Relaxed structures: RbMnAs

One point defect at a time was put into RbMnAs: As-on-Mn antisite; Rb vacancy. The perfect cell has 24 atoms. Its lattice was held, and the atoms relaxed.

RbMnAs (P4/nmm), spin-polarized, relaxed in PBEsol:
{"group": "P4/nmm", "origin": 2, "cell": {"a": 4.059, "c": 11.333}, "sites": [["As", "2c", 0.25, 0.25, 0.8773], ["Mn", "2a", 0.25, 0.75, 0], ["Rb", "2c", 0.25, 0.25, 0.2806]]}

A neutral As-on-Mn antisite in RbMnAs (P4/nmm), 24-atom cell, spin-polarized, relaxed in PBEsol:
{"group": "I-4m2", "cell": {"a": 8.118, "c": 22.665}, "sites": [["As", "2a", 0, 0, 0], ["As", "8i", 0, 0.2508, 0.5629], ["As", "8i", 0, 0.2742, 0.0636], ["Mn", "2b", 0, 0, 0.5], ["Mn", "4f", 0, 0.5, 0.5028], ["Mn", "8g", 0.2454, 0.2454, 0.5], ["Rb", "8i", 0, 0.2404, 0.3544], ["Rb", "8i", 0, 0.2456, 0.8601]]}

A neutral Rb vacancy in RbMnAs (P4/nmm), 24-atom cell, spin-polarized, relaxed in PBEsol:
{"group": "I4mm", "cell": {"a": 8.118, "c": 22.665}, "sites": [["As", "2a", 0, 0, 0.4377], ["As", "2a", 0, 0, 0.9395], ["As", "4b", 0, 0.5, 0.4387], ["As", "8c", 0.2499, 0.2499, 0.061], ["Mn", "8d", 0, 0.249, 0.4996], ["Mn", "8d", 0, 0.2503, 0.0005], ["Rb", "2a", 0, 0, 0.6387], ["Rb", "4b", 0, 0.5, 0.14], ["Rb", "8c", 0.2494, 0.2494, 0.8605]]}
